Cubic CrFeAs from first principles

The starting structure is a calculated one from the Open Quantum Materials Database.

Method
PBEsol: plane-wave DFT (our DFT code), gave the structure
SevenNet-0: machine-learned potential, relaxed for itself

Computing times, on virtual CPUs of a shared AMD EPYC server
Method | k-points | One run
PBEsol (our DFT code) | 12×12×12 | 32 s on 1 CPU
r2SCAN (VASP) | 12×12×12 | not given
MS1 (VASP) | 12×12×12 | not given
SevenNet-0 | n/a | under 1 s on 1 CPU
PBEsol+DMFT (w2dynamics) | 10×10×10 | not given
One run is the wall time to compute the 3-atom cell from scratch, at fixed geometry with those k-points, plus any analysis of its bands, orbitals and charges, which differs between methods. DMFT's k-points and times are for primitive cells, which can have fewer atoms, and one run covers its bands and all the iterations of its loop.

The Fermi velocity is from interpolated bands, which at times puts it 10 to 20% too low. The density of states is a broadened average over interpolated bands, and can be 20% or more from the value at the Fermi level itself. Bulk CrFeAs was computed with parallel spins. At its relaxed geometry under PBEsol, one antiparallel start ends about 35 meV per magnetic atom higher, and no other order was tried.

Structure
The crystal is cubic, F-43m (No. 216), with a = 5.405 Å. Its sites are Cr 4a (0, 0, 0); Fe 4c (1/4, 1/4, 1/4); As 4b (0, 0, 1/2).

Properties
Property | PBEsol | SevenNet-0
Formation energy (eV/atom) | −0.164 | −0.135
Spin moment per atom (μB) | 0.33 | n/a
Volume per atom (Å³) | 13.16 | 13.97
Bulk modulus (GPa) | 190 | 225
Density of states at E_F (states/eV per atom) | 0.64 | n/a
Shear modulus (GPa) | 78 | 55
Debye temperature from elasticity (K) | 450 | 384
Highest phonon at Γ (cm⁻¹) | 310 | 236
Mean Fermi velocity (10⁵ m/s) | 2.3 | n/a

It has no band gap in PBEsol, and the states at the Fermi level are mainly Cr d and Fe d. In GPAW, PBEsol converged to another spin state. Local-orbital LDA in the program CP2K disagrees on the spin moment per atom, giving 0.00 μB. The hybrid HSE06 in our DFT code has no result, as its electronic state failed the program's own checks. Dynamical mean-field theory (PBEsol+DMFT in w2dynamics; U = 4.5 eV and J = 0.7 eV on Cr d; U = 6.6 eV and J = 0.82 eV on Fe d; a static U of 2 eV on As p) describes the paramagnet at 600 K. Such results depend on U and J, and some true Mott insulators stay metals. The paramagnet is a Fermi liquid. It has a mass enhancement of 1.9 and unscreened d moments of up to 0.9 μB.

Experiment
A sample of this composition has been made, with a cell that fits P-62m (quoted by Plumb et al., 2018).

Stability
At 0 K, PBEsol finds no imaginary vibration at the zone centre.